Relaxed structures: LaYSbBi

A uniaxial stress strained LaYSbBi along [11-20]. Positive strain is tensile. The atoms and the rest of the lattice relaxed, so that the only stress is the imposed one.

LaYSbBi (R3m), -2% uniaxial strain along [11-20], relaxed in r2SCAN:
{"group": "Cm", "cell": {"a": 7.927, "b": 4.465, "c": 7.91, "beta": 108.99}, "sites": [["Bi", "2a", 0.2436, 0, 0.7314], ["La", "2a", 0.4998, 0.5, 0.9991], ["Sb", "2a", 0.2527, 0.5, 0.2574], ["Y", "2a", 0.4964, 0, 0.4897]]}

LaYSbBi (R3m), -2% uniaxial strain along [11-20], relaxed in PBEsol:
{"group": "Cm", "cell": {"a": 7.811, "b": 4.399, "c": 7.785, "beta": 108.89}, "sites": [["Bi", "2a", 0.2437, 0, 0.7314], ["La", "2a", 0, 0, 0.9998], ["Sb", "2a", 0.2526, 0.5, 0.2573], ["Y", "2a", 0.4962, 0, 0.4889]]}

LaYSbBi (R3m), -2% uniaxial strain along [11-20], relaxed in HSE06:
{"group": "Cm", "cell": {"a": 7.899, "b": 4.45, "c": 7.878, "beta": 109.01}, "sites": [["Bi", "2a", 0.2436, 0, 0.7313], ["La", "2a", 0.4998, 0.5, 0.9992], ["Sb", "2a", 0.2526, 0.5, 0.2574], ["Y", "2a", 0.4964, 0, 0.4896]]}

LaYSbBi (R3m), -1% uniaxial strain along [11-20], relaxed in r2SCAN:
{"group": "Cm", "cell": {"a": 7.909, "b": 4.511, "c": 7.893, "beta": 109.26}, "sites": [["Bi", "2a", 0.2437, 0, 0.7314], ["La", "2a", 0.4998, 0.5, 0.9991], ["Sb", "2a", 0.2526, 0.5, 0.2574], ["Y", "2a", 0.4965, 0, 0.4897]]}

LaYSbBi (R3m), -1% uniaxial strain along [11-20], relaxed in PBEsol:
{"group": "Cm", "cell": {"a": 7.793, "b": 4.444, "c": 7.767, "beta": 109.21}, "sites": [["Bi", "2a", 0.2437, 0, 0.7314], ["La", "2a", 0.5, 0.5, 0.9998], ["Sb", "2a", 0.2525, 0.5, 0.2573], ["Y", "2a", 0.4963, 0, 0.489]]}

LaYSbBi (R3m), -1% uniaxial strain along [11-20], relaxed in HSE06:
{"group": "Cm", "cell": {"a": 7.883, "b": 4.495, "c": 7.86, "beta": 109.27}, "sites": [["Bi", "2a", 0.2437, 0, 0.7313], ["La", "2a", 0.4998, 0.5, 0.9992], ["Sb", "2a", 0.2526, 0.5, 0.2574], ["Y", "2a", 0.4965, 0, 0.4897]]}

LaYSbBi (R3m), +1% uniaxial strain along [11-20], relaxed in r2SCAN:
{"group": "Cm", "cell": {"a": 7.875, "b": 4.602, "c": 7.859, "beta": 109.76}, "sites": [["Bi", "2a", 0.2561, 0.5, 0.2686], ["La", "2a", 0.0004, 0, 0.0009], ["Sb", "2a", 0.2477, 0, 0.7427], ["Y", "2a", 0.0034, 0.5, 0.5103]]}

LaYSbBi (R3m), +1% uniaxial strain along [11-20], relaxed in PBEsol:
{"group": "Cm", "cell": {"a": 7.756, "b": 4.533, "c": 7.732, "beta": 109.85}, "sites": [["Bi", "2a", 0.2561, 0.5, 0.2686], ["La", "2a", 0.0001, 0, 0.0002], ["Sb", "2a", 0.2477, 0, 0.7427], ["Y", "2a", 0.0036, 0.5, 0.511]]}

LaYSbBi (R3m), +1% uniaxial strain along [11-20], relaxed in HSE06:
{"group": "Cm", "cell": {"a": 7.85, "b": 4.586, "c": 7.825, "beta": 109.78}, "sites": [["Bi", "2a", 0.2438, 0, 0.7313], ["La", "2a", 0.4997, 0.5, 0.9992], ["Sb", "2a", 0.2524, 0.5, 0.2574], ["Y", "2a", 0.4966, 0, 0.4897]]}

LaYSbBi (R3m), +2% uniaxial strain along [11-20], relaxed in r2SCAN:
{"group": "Cm", "cell": {"a": 7.858, "b": 4.647, "c": 7.843, "beta": 110.0}, "sites": [["Bi", "2a", 0.244, 0, 0.7314], ["La", "2a", 0.4996, 0.5, 0.9991], ["Sb", "2a", 0.2522, 0.5, 0.2573], ["Y", "2a", 0.4967, 0, 0.4897]]}

LaYSbBi (R3m), +2% uniaxial strain along [11-20], relaxed in PBEsol:
{"group": "Cm", "cell": {"a": 7.738, "b": 4.578, "c": 7.715, "beta": 110.16}, "sites": [["Bi", "2a", 0.244, 0, 0.7314], ["La", "2a", 0.4999, 0.5, 0.9999], ["Sb", "2a", 0.2522, 0.5, 0.2572], ["Y", "2a", 0.4965, 0, 0.489]]}

LaYSbBi (R3m), +2% uniaxial strain along [11-20], relaxed in HSE06:
{"group": "Cm", "cell": {"a": 7.834, "b": 4.632, "c": 7.808, "beta": 110.02}, "sites": [["Bi", "2a", 0.2439, 0, 0.7313], ["La", "2a", 0.4996, 0.5, 0.9992], ["Sb", "2a", 0.2523, 0.5, 0.2573], ["Y", "2a", 0.4967, 0, 0.4897]]}

LaYSbBi (R3m), +2% uniaxial strain along [11-20], other dimensions held, relaxed in r2SCAN:
{"group": "Cm", "cell": {"a": 7.892, "b": 4.647, "c": 7.876, "beta": 109.51}, "sites": [["Bi", "2a", 0.244, 0, 0.7315], ["La", "2a", 0.4997, 0.5, 0.9991], ["Sb", "2a", 0.2522, 0.5, 0.2572], ["Y", "2a", 0.4966, 0, 0.4897]]}

LaYSbBi (R3m), +2% uniaxial strain along [11-20], other dimensions held, relaxed in PBEsol:
{"group": "Cm", "cell": {"a": 7.774, "b": 4.578, "c": 7.75, "beta": 109.54}, "sites": [["Bi", "2a", 0.244, 0, 0.7315], ["La", "2a", 0.5, 0.5, 0.9999], ["Sb", "2a", 0.2522, 0.5, 0.2572], ["Y", "2a", 0.4963, 0, 0.489]]}

LaYSbBi (R3m), +2% uniaxial strain along [11-20], other dimensions held, relaxed in HSE06:
{"group": "Cm", "cell": {"a": 7.865, "b": 4.632, "c": 7.844, "beta": 109.53}, "sites": [["Bi", "2a", 0.244, 0, 0.7314], ["La", "2a", 0.4997, 0.5, 0.9992], ["Sb", "2a", 0.2522, 0.5, 0.2573], ["Y", "2a", 0.4966, 0, 0.4897]]}
